Relaxed structures: Sc2Rh4Zn2B

In Sc2Rh4Zn2B, a fraction x of the Zn atoms was replaced by Ag. Every composition used one cell of 9 atoms with 2 of these sites, and the atoms and the lattice relaxed.

Sc2Rh4Zn2B (I4/mmm), relaxed in BEEF-vdW (VASP):
{"group": "I4/mmm", "cell": {"a": 5.954, "c": 7.463}, "sites": [["B", "2a", 0, 0, 0], ["Rh", "8h", 0.2467, 0.2467, 0], ["Sc", "4d", 0, 0.5, 0.25], ["Zn", "4e", 0, 0, 0.2893]]}

Sc2Rh4Zn2B (I4/mmm), relaxed in LDA (GPAW):
{"group": "I4/mmm", "cell": {"a": 5.772, "c": 7.318}, "sites": [["B", "2a", 0, 0, 0], ["Rh", "8h", 0.2494, 0.2494, 0], ["Sc", "4d", 0, 0.5, 0.25], ["Zn", "4e", 0, 0, 0.2861]]}

Sc2Rh4Zn2B (I4/mmm), relaxed in HSE06 (our DFT code):
{"group": "I4/mmm", "cell": {"a": 5.904, "c": 7.337}, "sites": [["B", "2a", 0, 0, 0], ["Rh", "8h", 0.2445, 0.2445, 0], ["Sc", "4d", 0, 0.5, 0.25], ["Zn", "4e", 0, 0, 0.2955]]}

Sc2Rh4Zn2B (I4/mmm), relaxed in HISS (our DFT code):
{"group": "I4/mmm", "cell": {"a": 5.904, "c": 7.279}, "sites": [["B", "2a", 0, 0, 0], ["Rh", "8h", 0.2435, 0.2435, 0], ["Sc", "4d", 0, 0.5, 0.25], ["Zn", "4e", 0, 0, 0.2977]]}

Sc2Rh4ZnAgB (I4mm), relaxed in PBEsol (our DFT code):
{"group": "I4mm", "cell": {"a": 5.824, "c": 7.549}, "sites": [["Ag", "2a", 0, 0, 0.2747], ["B", "2a", 0, 0, 0.9942], ["Rh", "8c", 0.2483, 0.2483, 0.0033], ["Sc", "4b", 0, 0.5, 0.2532], ["Zn", "2a", 0, 0, 0.7117]]}

Sc2Rh4ZnAgB (I4mm), relaxed in BEEF-vdW (VASP):
{"group": "I4mm", "cell": {"a": 5.959, "c": 7.633}, "sites": [["Ag", "2a", 0, 0, 0.2777], ["B", "2a", 0, 0, 0.9939], ["Rh", "8c", 0.2457, 0.2457, 0.0033], ["Sc", "4b", 0, 0.5, 0.2534], ["Zn", "2a", 0, 0, 0.7085]]}

Sc2Rh4ZnAgB (I4mm), relaxed in LDA (GPAW):
{"group": "I4mm", "cell": {"a": 5.772, "c": 7.486}, "sites": [["Ag", "2a", 0, 0, 0.2741], ["B", "2a", 0, 0, 0.9935], ["Rh", "8c", 0.2489, 0.2489, 0.0034], ["Sc", "4b", 0, 0.5, 0.2533], ["Zn", "2a", 0, 0, 0.7122]]}

Sc2Rh4ZnAgB (I4mm), relaxed in HSE06 (our DFT code):
{"group": "I4mm", "cell": {"a": 5.905, "c": 7.487}, "sites": [["Ag", "2a", 0, 0, 0.2804], ["B", "2a", 0, 0, 0.9959], ["Rh", "8c", 0.244, 0.244, 0.0031], ["Sc", "4b", 0, 0.5, 0.2539], ["Zn", "2a", 0, 0, 0.7037]]}

Sc2Rh4ZnAgB (I4mm), relaxed in HISS (our DFT code):
{"group": "I4mm", "cell": {"a": 5.912, "c": 7.421}, "sites": [["Ag", "2a", 0, 0, 0.2823], ["B", "2a", 0, 0, 0.9956], ["Rh", "8c", 0.2427, 0.2427, 0.0032], ["Sc", "4b", 0, 0.5, 0.2541], ["Zn", "2a", 0, 0, 0.7011]]}

Sc2Rh4Ag2B (I4/mmm), relaxed in BEEF-vdW (VASP):
{"group": "I4/mmm", "cell": {"a": 5.894, "c": 7.99}, "sites": [["Ag", "4e", 0, 0, 0.2728], ["B", "2a", 0, 0, 0], ["Rh", "8h", 0.248, 0.248, 0], ["Sc", "4d", 0, 0.5, 0.25]]}

Sc2Rh4Ag2B (I4/mmm), relaxed in HSE06 (our DFT code):
{"group": "I4/mmm", "cell": {"a": 5.83, "c": 7.844}, "sites": [["Ag", "4e", 0, 0, 0.2745], ["B", "2a", 0, 0, 0], ["Rh", "8h", 0.2467, 0.2467, 0], ["Sc", "4d", 0, 0.5, 0.25]]}

Sc2Rh4Ag2B (I4/mmm), relaxed in HISS (our DFT code):
{"group": "I4/mmm", "cell": {"a": 5.839, "c": 7.782}, "sites": [["Ag", "4e", 0, 0, 0.2764], ["B", "2a", 0, 0, 0], ["Rh", "8h", 0.2451, 0.2451, 0], ["Sc", "4d", 0, 0.5, 0.25]]}

Sc2Rh4Ag2B (I4/mmm), relaxed in LDA (SIESTA):
{"group": "I4/mmm", "cell": {"a": 5.719, "c": 7.826}, "sites": [["Ag", "4e", 0, 0, 0.2702], ["B", "2a", 0, 0, 0], ["Rh", "8h", 0.2485, 0.2485, 0.5], ["Sc", "4d", 0, 0.5, 0.25]]}
